B2NP (P3m1)

B2NP was derived from Al2NP (P3m1; itself made from GaN by substitution) by replacing Al by B.

We optimised the atoms and lattice with plane-wave PBEsol, keeping the symmetry. We then ran the hybrid HSE06 on the result. For comparison we relaxed it with the machine-learned potential PET-OMAD-S and r2SCAN.

Computing times, on virtual CPUs of a shared Intel Xeon (Granite Rapids) server
Method | k-points | One run
PBEsol | 11×11×6 | 21 s on 1 CPU
r2SCAN | 11×11×6 | 12 s on 1 CPU
HSE06 | 6×6×3 | 25 s on 1 CPU
PET-OMAD-S | n/a | under 1 s on 1 CPU
One run is the wall time to compute the 4-atom cell from scratch, at fixed geometry with those k-points, plus any analysis of its bands, orbitals and charges, which differs between methods.

The formation energy's elemental references include orthorhombic P.

Property | Method and value
Band gap (eV) | PBEsol gives 0.11, HSE06 gives 1.00, r2SCAN gives 0.64
Formation energy (eV/atom) | PBEsol gives −0.320, PET-OMAD-S gives −0.353, r2SCAN gives −0.286
Volume per atom (Å³) | PBEsol gives 8.69, PET-OMAD-S gives 8.68, r2SCAN gives 8.79
Bulk modulus (GPa) | PBEsol gives 223, PET-OMAD-S gives 214, r2SCAN gives 224
Harmonic-mean electron mass (m_e) | r2SCAN gives 0.407
Harmonic-mean hole mass (m_e) | r2SCAN gives 0.31
Shear modulus (GPa) | PBEsol gives 191, PET-OMAD-S gives 161, r2SCAN gives 194
Highest TO phonon at Γ (cm⁻¹) | PBEsol gives 964, PET-OMAD-S gives 964, r2SCAN gives 968

At 0 K, PBEsol finds no imaginary vibration at the zone centre.

The crystal is trigonal (P3m1). Its primitive cell in POSCAR format:
B2NP
1.0
2.8756 0 0
-1.4378 2.4903 0
0 0 4.8524
N B P
1 2 1
Direct
0.6667 0.3333 0.3677
0 0 0.4678
0.6667 0.3333 0.04
0 0 0.8746